Computed properties of Ga5P3AsSb (Cm)

The starting structure is that of GaP (F-43m), with 1/5 of the P replaced by Sb and 1/5 of the P replaced by As in one ordered arrangement.

How was it computed?
The geometry is from r2SCAN (VASP, 520 eV cutoff) under symmetry constraints. Single-point runs followed with the hybrid B3LYP (VASP).

Computing times, on virtual CPUs of a shared Intel Xeon server
Method | k-points | One run
r2SCAN (VASP) | 9×9×9 | 4.3 min on 16 CPUs
LAK (VASP) | 9×9×9 | 25 min on 8 CPUs
B3LYP (VASP) | 5×5×5 | 57 min on 16 CPUs
One run is the wall time to compute the 10-atom cell from scratch, at fixed geometry with those k-points, plus any analysis of its bands, orbitals and charges, which differs between methods.

To within 0.02 Å, the relaxed crystal has the higher symmetry R3m. In a test of crystals so near a higher symmetry, about one in twenty had stopped over 1 meV per atom short of its minimum. The formation energy's elemental references include orthorhombic P.

Where are the atoms?
The crystal is monoclinic (Cm). Its primitive cell in JSON:
{"lattice_angstrom": [[1.9901, 3.4476, -0.0002], [1.9906, -3.4479, 0.0], [-1.9894, -1.1486, -16.2934]], "species": ["P", "P", "P", "Ga", "Ga", "Ga", "Ga", "Ga", "As", "Sb"], "fractional": [[0.9046, 0.4523, 0.3567], [0.698, 0.849, 0.5474], [0.4923, 0.2461, 0.7381], [0.0077, 0.0039, 0.0113], [0.8074, 0.4037, 0.2117], [0.6017, 0.8008, 0.4022], [0.3949, 0.1975, 0.5927], [0.1895, 0.5947, 0.7836], [0.1067, 0.0533, 0.1607], [0.2974, 0.6487, 0.9458]]}

What is known of its stability?
At 0 K, the machine-learned potential PET-OMAD-S finds no imaginary vibration in a supercell of 40 atoms.

What does the calculation predict?
Property | r2SCAN | B3LYP
Band gap (eV) | 0.14 | 0.83
Formation energy (eV/atom) | −0.395 | n/a
Volume per atom (Å³) | 22.36 | n/a

The r2SCAN gap is so narrow that the bands may be crossed or inverted. The tight-binding model GFN1-xTB disagrees on the volume per atom, giving 23.98 Å³. Local-orbital rev-vdW-DF2 in the program CP2K has no result, as it failed a test of convergence.